Relaxed structures: Hf4Ni4BiSb3

In Hf4Ni4BiSb3, every Ni atom was replaced by Pd, Pt or Au. Each began in the structure of Hf4Ni4BiSb3, and the atoms and the lattice relaxed within its symmetry.

Hf4Ni4BiSb3 (Fmm2), unstable to distortion according to a learned potential, relaxed in HSE06+D3(BJ):
{"group": "Fmm2", "cell": {"a": 6.25, "b": 7.967, "c": 18.864}, "sites": [["Bi", "4a", 0, 0, 0.3059], ["Hf", "8b", 0.25, 0.25, 0.1996], ["Hf", "8d", 0.2497, 0, 0.5479], ["Ni", "4a", 0, 0, 0.1618], ["Ni", "4a", 0, 0, 0.6608], ["Ni", "8c", 0, 0.2496, 0.088], ["Sb", "4a", 0, 0, 0.7975], ["Sb", "8c", 0, 0.2474, 0.9514]]}

Hf4Pd4BiSb3 (Fmm2), unstable to distortion according to a learned potential, relaxed in rVV10:
{"group": "Fmm2", "cell": {"a": 6.183, "b": 8.761, "c": 20.866}, "sites": [["Bi", "4a", 0, 0, 0.1933], ["Hf", "8b", 0.25, 0.25, 0.29], ["Hf", "8d", 0.2492, 0, 0.9631], ["Pd", "4a", 0, 0, 0.3349], ["Pd", "4a", 0, 0, 0.8398], ["Pd", "8c", 0, 0.2466, 0.4127], ["Sb", "4a", 0, 0, 0.7068], ["Sb", "8c", 0, 0.2485, 0.5468]]}

Hf4Pd4BiSb3 (Fmm2), unstable to distortion according to a learned potential, relaxed in HSE06+D3(BJ):
{"group": "Fmm2", "cell": {"a": 6.048, "b": 8.481, "c": 19.804}, "sites": [["Bi", "4a", 0, 0, 0.311], ["Hf", "8b", 0.25, 0.25, 0.213], ["Hf", "8d", 0.2488, 0, 0.5316], ["Pd", "4a", 0, 0, 0.167], ["Pd", "4a", 0, 0, 0.6618], ["Pd", "8c", 0, 0.246, 0.0868], ["Sb", "4a", 0, 0, 0.7979], ["Sb", "8c", 0, 0.2475, 0.9497]]}

Hf4Pt4BiSb3 (Fmm2), unstable to distortion according to a learned potential, relaxed in rVV10:
{"group": "Fmm2", "cell": {"a": 6.489, "b": 8.634, "c": 20.681}, "sites": [["Bi", "4a", 0, 0, 0.3071], ["Hf", "8b", 0.25, 0.25, 0.204], ["Hf", "8d", 0.2497, 0, 0.5431], ["Pt", "4a", 0, 0, 0.1667], ["Pt", "4a", 0, 0, 0.6642], ["Pt", "8c", 0, 0.2482, 0.0844], ["Sb", "4a", 0, 0, 0.7982], ["Sb", "8c", 0, 0.2482, 0.9504]]}

Hf4Pt4BiSb3 (Fmm2), unstable to distortion according to a learned potential, relaxed in HSE06+D3(BJ):
{"group": "Fmm2", "cell": {"a": 6.291, "b": 8.46, "c": 19.592}, "sites": [["Bi", "4a", 0, 0, 0.3109], ["Hf", "8b", 0.25, 0.25, 0.2071], ["Hf", "8d", 0.2498, 0, 0.5405], ["Pt", "4a", 0, 0, 0.1673], ["Pt", "4a", 0, 0, 0.6649], ["Pt", "8c", 0, 0.2483, 0.0834], ["Sb", "4a", 0, 0, 0.8019], ["Sb", "8c", 0, 0.2467, 0.9465]]}

Hf4Au4BiSb3 (Fmm2), unstable to distortion according to a learned potential, relaxed in rVV10:
{"group": "Fmm2", "cell": {"a": 6.248, "b": 9.082, "c": 20.812}, "sites": [["Au", "4a", 0, 0, 0.3368], ["Au", "4a", 0, 0, 0.841], ["Au", "8c", 0, 0.2476, 0.4115], ["Bi", "4a", 0, 0, 0.1944], ["Hf", "8b", 0.25, 0.25, 0.2835], ["Hf", "8d", 0.2492, 0, 0.969], ["Sb", "4a", 0, 0, 0.7059], ["Sb", "8c", 0, 0.2493, 0.547]]}

Hf4Au4BiSb3 (Fmm2), unstable to distortion according to a learned potential, relaxed in HSE06+D3(BJ):
{"group": "Fmm2", "cell": {"a": 6.046, "b": 8.895, "c": 19.751}, "sites": [["Au", "4a", 0, 0, 0.3368], ["Au", "4a", 0, 0, 0.8409], ["Au", "8c", 0, 0.2478, 0.4116], ["Bi", "4a", 0, 0, 0.1913], ["Hf", "8b", 0.25, 0.25, 0.2794], ["Hf", "8d", 0.2492, 0, 0.9732], ["Sb", "4a", 0, 0, 0.7031], ["Sb", "8c", 0, 0.2485, 0.5498]]}

Hf4Pd4BiSb3 (Fmm2), held on the lattice of Hf4Ni4BiSb3, relaxed in r2SCAN+D3(BJ):
{"group": "Fmm2", "cell": {"a": 6.369, "b": 8.013, "c": 19.555}, "sites": [["Bi", "4a", 0, 0, 0.3109], ["Hf", "8b", 0.25, 0.25, 0.2156], ["Hf", "8d", 0.2486, 0, 0.5311], ["Pd", "4a", 0, 0, 0.1668], ["Pd", "4a", 0, 0, 0.6652], ["Pd", "8c", 0, 0.2486, 0.0841], ["Sb", "4a", 0, 0, 0.8038], ["Sb", "8c", 0, 0.2467, 0.9459]]}

Hf4Pd4BiSb3 (Fmm2), held on the lattice of Hf4Ni4BiSb3, relaxed in rVV10:
{"group": "Fmm2", "cell": {"a": 6.49, "b": 8.112, "c": 19.954}, "sites": [["Bi", "4a", 0, 0, 0.3109], ["Hf", "8b", 0.25, 0.25, 0.2149], ["Hf", "8d", 0.2486, 0, 0.5318], ["Pd", "4a", 0, 0, 0.1669], ["Pd", "4a", 0, 0, 0.6655], ["Pd", "8c", 0, 0.2487, 0.0839], ["Sb", "4a", 0, 0, 0.8041], ["Sb", "8c", 0, 0.2467, 0.9457]]}

Hf4Pd4BiSb3 (Fmm2), held on the lattice of Hf4Ni4BiSb3, relaxed in HSE06+D3(BJ):
{"group": "Fmm2", "cell": {"a": 6.25, "b": 7.966, "c": 18.863}, "sites": [["Bi", "4a", 0, 0, 0.3135], ["Hf", "8b", 0.25, 0.25, 0.2188], ["Hf", "8d", 0.2483, 0, 0.5285], ["Pd", "4a", 0, 0, 0.167], ["Pd", "4a", 0, 0, 0.6656], ["Pd", "8c", 0, 0.2487, 0.0835], ["Sb", "4a", 0, 0, 0.807], ["Sb", "8c", 0, 0.246, 0.9427]]}
